Computed properties of HfTiTaN3 (P3m1)

HfTiTaN3 was built from HfTiNbN3 (P3m1; itself made from TiN by substitution) by replacing Nb by Ta.

Method
We optimised the atoms and lattice with plane-wave LDA in VASP, keeping the symmetry. For comparison we relaxed it with the machine-learned potential SevenNet-l3i5.

Computing times, on virtual CPUs of a shared Intel Xeon (Granite Rapids) server
Method | k-points | One run
LDA (VASP) | 14×14×5 | not given
r2SCAN (our DFT code) | 14×14×5 | 2.6 min on 1 CPU
SevenNet-l3i5 | n/a | under 1 s on 1 CPU
One run is the wall time to compute the 6-atom cell from scratch, at fixed geometry with those k-points, plus any analysis of its bands, orbitals and charges, which differs between methods.

The density of states is a broadened average over interpolated bands, and can be 20% or more from the value at the Fermi level itself.

Structure
{"space_group": "P3m1 (No. 156)", "abc_angstrom": [3.072, 3.072, 7.497], "angles": [90, 90, 120], "sites": [["N", "1b", 0.3333, 0.6667, 0.8411], ["N", "1a", 0, 0, 0.5039], ["N", "1c", 0.6667, 0.3333, 0.1565], ["Ti", "1a", 0, 0, 0.9952], ["Ta", "1c", 0.6667, 0.3333, 0.6747], ["Hf", "1b", 0.3333, 0.6667, 0.3285]]}

Properties
Property | Method and value
Formation energy (eV/atom) | LDA gives −1.902, SevenNet-l3i5 gives −1.483
Volume per atom (Å³) | LDA gives 10.21, SevenNet-l3i5 gives 10.75
Bulk modulus (GPa) | SevenNet-l3i5 gives 271
Density of states at E_F (states/eV per atom) | LDA gives 0.37

It has no band gap in LDA, and the states at the Fermi level are mainly Ti d and Ta d.

Stability
At 0 K, SevenNet-l3i5 finds it unstable, with imaginary vibration in a supercell of 24 atoms (down to 90i cm⁻¹).